Relaxed structures: HgPbF6

In HgPbF6, every Hg atom was replaced by Mg, Mn or Zn. Each began in the structure of HgPbF6, and the atoms and the lattice relaxed within its symmetry.

HgPbF6 (P4/mmm), unstable to distortion according to a learned potential, relaxed in PBE+D3(BJ) (VASP):
{"group": "P4/mmm", "cell": {"a": 4.36, "c": 9.037}, "sites": [["F", "2e", 0, 0.5, 0.5], ["F", "2f", 0, 0.5, 0], ["F", "2g", 0, 0, 0.2707], ["Hg", "1a", 0, 0, 0], ["Pb", "1b", 0, 0, 0.5]]}

MnPbF6 (P4/mmm), held on the lattice of HgPbF6, spin-polarized, relaxed in PBE+D3(BJ) (VASP):
{"group": "P4/mmm", "cell": {"a": 4.36, "c": 9.037}, "sites": [["F", "2e", 0, 0.5, 0.5], ["F", "2f", 0, 0.5, 0], ["F", "2g", 0, 0, 0.2015], ["Mn", "1a", 0, 0, 0], ["Pb", "1b", 0, 0, 0.5]]}
